Relaxed structures: BaCuBi

Films of BaCuBi with (110) faces were cut to different thicknesses. Each has the bulk's composition, and bare surfaces. The in-plane lattice was held at the bulk's, and all atoms relaxed.

The (110) surface of BaCuBi (I41md), 5.0 Å film, relaxed in r2SCAN:
9
Lattice="8.7948 -0.0092 0 -2.5769 6.229 0 0 0 16.321" pbc="T T F"
Bi 1.259 0.44 6.334
Ba -1.201 3.132 6.444
Cu 5.039 6.099 6.986
Bi 5.379 0.402 8.16
Ba 2.938 3.039 8.16
Cu 0.301 5.596 8.16
Cu 6.586 2.358 9.335
Ba 0.075 0.05 9.876
Bi -0.087 3.693 9.987

The (110) surface of BaCuBi (I41md), 5.0 Å film, relaxed in PBEsol:
9
Lattice="8.6874 0 0 -2.5391 6.1375 0 0 0 16.321" pbc="T T F"
Bi 1.26 0.448 6.335
Ba -1.19 3.082 6.498
Cu 4.986 5.991 6.981
Bi 5.305 0.398 8.16
Ba 2.913 3.002 8.16
Cu 0.298 5.514 8.16
Cu 6.491 2.351 9.34
Ba 0.065 0.047 9.823
Bi -0.061 3.642 9.986

The (110) surface of BaCuBi (I41md), 6.6 Å film, relaxed in r2SCAN:
12
Lattice="8.7948 -0.0092 0 -2.5769 6.229 0 0 0 17.9815" pbc="T T F"
Bi 1.312 0.33 6.428
Ba -1.186 3.023 6.598
Cu 5.103 5.954 6.994
Bi 5.439 0.552 7.986
Ba 3.045 3.141 8.017
Cu 0.421 5.612 8.244
Cu 6.107 2.493 9.738
Ba 8.731 0.022 9.964
Bi -0.247 3.671 9.996
Cu 1.994 2.844 10.988
Ba 1.923 6.133 11.383
Bi 4.42 3.44 11.554

The (110) surface of BaCuBi (I41md), 6.6 Å film, relaxed in PBEsol:
12
Lattice="8.6874 0 0 -2.5391 6.1375 0 0 0 17.9815" pbc="T T F"
Bi 1.321 0.345 6.467
Ba -1.173 2.98 6.661
Cu 5.058 5.852 7.015
Bi 5.349 0.548 7.954
Ba 3.009 3.118 8.036
Cu 0.415 5.52 8.288
Cu 6.029 2.451 9.694
Ba 8.623 0.049 9.946
Bi -0.264 3.616 10.027
Cu 1.984 2.783 10.966
Ba 1.901 6.049 11.321
Bi 4.395 3.414 11.515

The (110) surface of BaCuBi (I41md), 8.3 Å film, relaxed in r2SCAN:
15
Lattice="8.7948 -0.0092 0 -2.5769 6.229 0 0 0 19.642" pbc="T T F"
Bi 1.3 0.363 6.289
Ba -1.192 3.05 6.507
Cu 5.069 6.031 6.911
Bi 5.447 0.611 8.08
Ba 3.01 3.164 8.134
Cu 0.406 5.701 8.143
Ba 0.01 0.004 9.821
Cu 6.175 2.555 9.821
Bi -0.088 3.611 9.821
Cu 1.738 2.481 11.499
Ba 1.789 6.117 11.508
Bi 4.287 3.416 11.562
Cu 5.271 5.542 12.731
Ba -1.265 3.228 13.135
Bi 1.176 0.661 13.353

The (110) surface of BaCuBi (I41md), 8.3 Å film, relaxed in PBEsol:
15
Lattice="8.6874 0 0 -2.5391 6.1375 0 0 0 19.642" pbc="T T F"
Bi 1.302 0.382 6.325
Ba -1.185 3.008 6.568
Cu 5.021 5.934 6.943
Bi 5.373 0.605 8.099
Ba 2.975 3.131 8.157
Cu 0.402 5.62 8.175
Ba 0.008 0.003 9.821
Cu 6.098 2.523 9.821
Bi -0.088 3.557 9.821
Cu 1.716 2.444 11.467
Bi 4.23 3.368 11.543
Ba 1.779 6.024 11.485
Cu 5.207 5.485 12.699
Ba -1.253 3.172 13.074
Bi 1.192 0.649 13.317
